Relaxed structures: C10H6Br2CuI4N2

In C10H6Br2CuI4N2, every Cu atom was replaced by Ag or Au. Each began in the structure of C10H6Br2CuI4N2, and the atoms and the lattice relaxed within its symmetry.

C10H6Br2CuI4N2 (P-1), spin-polarized, relaxed in r2SCAN+D3(BJ):
{"group": "P-1", "cell": {"a": 6.618, "b": 8.509, "c": 8.634, "alpha": 108.07, "beta": 105.23, "gamma": 90.38}, "sites": [["Br", "2i", 0.099, 0.3119, 0.2551], ["C", "2i", 0.0606, 0.8943, 0.316], ["C", "2i", 0.0968, 0.7765, 0.3983], ["C", "2i", 0.1385, 0.1084, 0.7897], ["C", "2i", 0.249, 0.3384, 0.7179], ["C", "2i", 0.2954, 0.2272, 0.8072], ["Cu", "1g", 0, 0.5, 0.5], ["H", "2i", 0.1687, 0.0182, 0.8561], ["H", "2i", 0.1848, 0.9862, 0.3328], ["H", "2i", 0.3659, 0.432, 0.7255], ["I", "2i", 0.396, 0.7615, 0.5501], ["I", "2i", 0.3998, 0.7549, 0.0352], ["N", "2i", 0.0554, 0.336, 0.6178]]}

C10H6Br2CuI4N2 (P-1), spin-polarized, relaxed in rVV10:
{"group": "P-1", "cell": {"a": 6.6, "b": 8.495, "c": 8.571, "alpha": 108.36, "beta": 105.12, "gamma": 90.61}, "sites": [["Br", "2i", 0.1077, 0.309, 0.245], ["C", "2i", 0.0621, 0.8963, 0.3136], ["C", "2i", 0.0984, 0.7787, 0.3976], ["C", "2i", 0.1389, 0.1066, 0.7933], ["C", "2i", 0.2521, 0.3373, 0.7198], ["C", "2i", 0.2978, 0.2258, 0.8103], ["Cu", "1g", 0, 0.5, 0.5], ["H", "2i", 0.1685, 0.0163, 0.861], ["H", "2i", 0.1881, 0.9889, 0.3301], ["H", "2i", 0.3707, 0.4313, 0.7273], ["I", "2i", 0.3915, 0.7556, 0.0309], ["I", "2i", 0.4026, 0.7638, 0.5526], ["N", "2i", 0.0562, 0.3349, 0.6184]]}

C10H6Br2AgI4N2 (P-1), relaxed in rVV10:
{"group": "P-1", "cell": {"a": 6.645, "b": 8.737, "c": 8.748, "alpha": 68.54, "beta": 89.31, "gamma": 73.64}, "sites": [["Ag", "1g", 0, 0.5, 0.5], ["Br", "2i", 0.1192, 0.7644, 0.291], ["C", "2i", 0.0626, 0.6908, 0.8973], ["C", "2i", 0.0974, 0.6115, 0.7828], ["C", "2i", 0.1391, 0.2026, 0.1045], ["C", "2i", 0.2548, 0.2672, 0.3272], ["C", "2i", 0.2996, 0.1809, 0.2191], ["H", "2i", 0.1679, 0.1387, 0.0168], ["H", "2i", 0.1898, 0.6709, 0.9862], ["H", "2i", 0.3748, 0.2561, 0.4174], ["I", "2i", 0.3878, 0.9775, 0.7651], ["I", "2i", 0.4028, 0.4559, 0.7676], ["N", "2i", 0.0587, 0.3682, 0.3254]]}

C10H6Br2AgI4N2 (P-1), held on the lattice of C10H6Br2CuI4N2, relaxed in r2SCAN+D3(BJ):
{"group": "P-1", "cell": {"a": 6.618, "b": 8.511, "c": 8.658, "alpha": 108.27, "beta": 105.35, "gamma": 90.3}, "sites": [["Ag", "1g", 0, 0.5, 0.5], ["Br", "2i", 0.1204, 0.3073, 0.2435], ["C", "2i", 0.0572, 0.9042, 0.2997], ["C", "2i", 0.0931, 0.7895, 0.3853], ["C", "2i", 0.1421, 0.1008, 0.8073], ["C", "2i", 0.2534, 0.3255, 0.7297], ["C", "2i", 0.2995, 0.2181, 0.8227], ["H", "2i", 0.1719, 0.0133, 0.8765], ["H", "2i", 0.1811, 0.9953, 0.3143], ["H", "2i", 0.3705, 0.4176, 0.735], ["I", "2i", 0.392, 0.774, 0.5393], ["I", "2i", 0.3938, 0.7592, 0.0207], ["N", "2i", 0.06, 0.3205, 0.6292]]}

C10H6Br2AgI4N2 (P-1), held on the lattice of C10H6Br2CuI4N2, relaxed in rVV10:
{"group": "P-1", "cell": {"a": 6.599, "b": 8.495, "c": 8.571, "alpha": 108.35, "beta": 105.12, "gamma": 90.61}, "sites": [["Ag", "1g", 0, 0.5, 0.5], ["Br", "2i", 0.1324, 0.3075, 0.2354], ["C", "2i", 0.0549, 0.9081, 0.2969], ["C", "2i", 0.0922, 0.7925, 0.3834], ["C", "2i", 0.1466, 0.0977, 0.8108], ["C", "2i", 0.258, 0.3252, 0.7326], ["C", "2i", 0.3048, 0.2166, 0.8262], ["H", "2i", 0.1772, 0.0094, 0.8808], ["H", "2i", 0.1793, 0.001, 0.3114], ["H", "2i", 0.3758, 0.4188, 0.7379], ["I", "2i", 0.3823, 0.7588, 0.0168], ["I", "2i", 0.3962, 0.7765, 0.5401], ["N", "2i", 0.0621, 0.3195, 0.6312]]}
